Relaxed structures: Ga2Se3

One point defect at a time was put into Ga2Se3: Ga vacancy (site 1 of 2); Ga vacancy (site 2 of 2); Se vacancy (site 3 of 3). The perfect cell has 30 atoms. Its lattice was held, and the atoms relaxed.

A neutral Ga vacancy (site 2 of 2) in Ga2Se3 (Cc), 30-atom cell, spin-polarized, relaxed in PBEsol (GPAW):
29
Lattice="1.1923 -5.8303 6.292 1.1923 5.8303 6.292 -8.8028 0 6.3173" pbc="T T T"
Se -1.113 -0.956 5.393
Se -4.143 0.917 5.639
Se -1.096 2.828 5.703
Ga 1.103 -1.012 6.195
Ga -2.031 -2.928 6.307
Ga -5.487 -1.033 6.428
Se -2.094 0.902 8.586
Se 1.501 -0.937 8.653
Se 1.34 2.98 8.732
Se -1.715 4.936 8.737
Se -1.953 -2.851 8.785
Se -5.126 -0.998 8.792
Se -5.338 3.224 8.755
Se -8.002 1 9.33
Ga -6.252 -2.997 9.428
Ga 0.112 0.961 9.41
Ga -3.032 2.937 9.404
Ga -3.167 -4.895 9.487
Ga 0.402 -2.986 9.572
Se -6.688 0.984 11.34
Se -3.175 -0.866 11.646
Se -6.478 4.949 11.776
Se -6.451 -3.058 11.92
Se 0.436 0.93 11.871
Se -3.183 2.743 11.873
Ga -1.02 -0.897 12.614
Ga -7.521 3.003 12.605
Ga -4.084 -2.833 12.655
Se -4.158 0.782 14.843

A neutral Se vacancy (site 3 of 3) in Ga2Se3 (Cc), 30-atom cell, relaxed in PBEsol (GPAW):
29
Lattice="1.1923 -5.8303 6.292 1.1923 5.8303 6.292 -8.8028 0 6.3173" pbc="T T T"
Se 0.014 0.927 2.266
Se -1.057 -0.968 5.419
Se -0.988 2.766 5.583
Se -4.139 0.872 5.69
Ga -5.457 -1.084 6.303
Ga -1.902 -2.944 6.413
Se -2.016 1.07 8.52
Se 1.54 -0.897 8.616
Se -5.19 -0.868 8.722
Se 1.308 3.073 8.695
Se -1.774 5.104 8.748
Se -2.071 -2.683 8.846
Ga -6.46 1.289 9.006
Ga 0.319 -2.9 9.419
Ga 0.2 0.99 9.415
Ga -6.336 -2.886 9.517
Ga -3.267 -4.731 9.575
Ga -2.421 3.029 9.725
Se -6.361 4.792 11.511
Se -6.254 0.977 11.614
Se -6.57 -3.104 11.94
Se 0.363 0.812 11.886
Se -3.093 2.632 11.989
Se -3.385 -1.235 12.139
Ga -7.591 -0.944 12.443
Ga -7.4 2.925 12.535
Ga -1.08 -1.084 12.616
Ga -4.33 -3.21 13.208
Se -4.169 1.03 14.793
